Computed properties of B8N6PAs (Pmm2)

The starting structure is that of BN (P-6m2), with 1/8 of the N replaced by P and 1/8 of the N replaced by As in one ordered arrangement.

How was it computed?
The geometry is from PBE+D3(BJ) (VASP, 520 eV cutoff) under symmetry constraints. Single-point runs followed with the hybrid PBE0 (VASP).

Computing times, on virtual CPUs of a shared server
Method | k-points | One run
PBE+D3(BJ) (VASP) | 9×2×5 | 2.8 min on 1 CPU
PBE0 (VASP) | 5×1×3 | 8.8 min on 1 CPU
One run is the wall time to compute the 16-atom cell from scratch, at fixed geometry with those k-points, plus any analysis of its bands, orbitals and charges, which differs between methods.

A machine-learned potential finds that this structure, once disturbed, distorts and gains at least 363 meV per atom. The PBE0 k-mesh misses a band edge, which was reached by a step of 0.21 eV along the PBE+D3(BJ) bands. The formation energy's elemental references include orthorhombic P.

Where are the atoms?
The crystal is orthorhombic (Pmm2). Its primitive cell in extended XYZ format, in Å:
16
Lattice="2.6949 0 0 0 13.1997 0 0 0 4.7789" pbc="T T T"
B 1.347 0 4.557
B 1.347 3.299 3.2
B 1.347 6.6 0.232
B 1.347 9.901 3.2
B 0 0 2.579
B 0 3.273 0.81
B 0 6.6 2.112
B 0 9.927 0.81
N 1.347 0 3.161
N 0 3.281 3.991
N 0 9.919 3.991
N 1.347 3.292 1.601
N 0 6.6 0.753
N 1.347 9.907 1.601
P 0 0 0.818
As 1.347 6.6 3.222

What does the calculation predict?
Property | PBE+D3(BJ) | PBE0
Band gap (eV) | 0.02 | 1.63
Formation energy (eV/atom) | −0.367 | n/a
Volume per atom (Å³) | 10.62 | n/a
Highest TO phonon at Γ (cm⁻¹) | 1576 | n/a

TASK in the program GPAW has no result, as it didn't converge within the allowed steps.

What is known of its stability?
At 0 K, PBE+D3(BJ) finds it unstable, with imaginary vibration at the zone centre (down to 220i cm⁻¹).